Tetragonal Pt4NiAu from first principles

The starting structure is a calculated one from the Alexandria database (agm005905869).

r2SCAN: meta-GGA DFT (our DFT code), gave the structure
HSE06: hybrid DFT (our DFT code), at the r2SCAN geometry
PBEsol: plane-wave DFT (our DFT code), relaxed for itself

Computing times, on virtual CPUs of a shared AMD EPYC server
Method | k-points | One run
r2SCAN (our DFT code) | 13×13×3 | 72 s on 1 CPU
r2SCAN (VASP) | 13×13×3 | not given
PBEsol (our DFT code) | 13×13×3 | 49 s on 1 CPU
r2SCAN+rVV10 (our DFT code) | 13×13×3 | 54 s on 1 CPU
mBEEF (VASP) | 13×13×3 | not given
HSE06 (our DFT code) | 12×12×3 | 34 s on 12 CPUs
HSEsol (our DFT code) | 12×12×3 | 43 s on 12 CPUs
PBEsol+DMFT (w2dynamics) | 12×12×4 | not given
One run is the wall time to compute the 6-atom cell from scratch, at fixed geometry with those k-points, plus any analysis of its bands, orbitals and charges, which differs between methods. DMFT's k-points and times are for primitive cells, which can have fewer atoms, and one run covers its bands and all the iterations of its loop.

r2SCAN tends to overstate a metal's moments. HSE06 tends to make a metal's bands too wide and its moments too large, so a GGA is often nearer to measurement. The density of states is a broadened average over interpolated bands, and can be 20% or more from the value at the Fermi level itself. Bulk Pt4NiAu was computed with parallel spins. At its relaxed geometry under PBEsol, the lower of two antiparallel starts ends within 15 meV per magnetic atom, so the true order is left open. That test may not hold for r2SCAN, which finds much larger moments.

Formation energy (eV/atom): r2SCAN gives −0.037, PBEsol gives −0.004
Spin moment per atom (μB): r2SCAN gives 0.35, HSE06 gives 0.32, PBEsol gives 0.22
Volume per atom (Å³): r2SCAN gives 14.93, PBEsol gives 14.60
Bulk modulus (GPa): PBEsol gives 251
Density of states at E_F (states/eV per atom): r2SCAN gives 0.79, HSE06 gives 0.47, PBEsol gives 1.27
Shear modulus (GPa): PBEsol gives 68

It has no band gap in r2SCAN, and the states at the Fermi level are mainly Pt d. It has none in HSE06 or HSEsol either. With 17×17×4 k-points in place of 13×13×3, r2SCAN gives a spin moment per atom of 0.31 μB. The force field EAM disagrees on the shear modulus, giving 47 GPa. Dynamical mean-field theory (PBEsol+DMFT in w2dynamics; U = 8.5 eV and J = 0.93 eV on Ni d) describes the paramagnet at 600 K. Such results depend on U and J. The paramagnet is a Fermi liquid. It has a mass enhancement of 1.3 and no large unscreened d moment.

At 0 K, PBEsol finds no imaginary vibration at the zone centre.

{"space_group": "P4/mmm (No. 123)", "abc_angstrom": [2.773, 2.773, 11.646], "angles": [90, 90, 90], "sites": [["Ni", "1a", 0, 0, 0], ["Pt", "2g", 0, 0, 0.3187], ["Pt", "2h", 0.5, 0.5, 0.1461], ["Au", "1d", 0.5, 0.5, 0.5]]}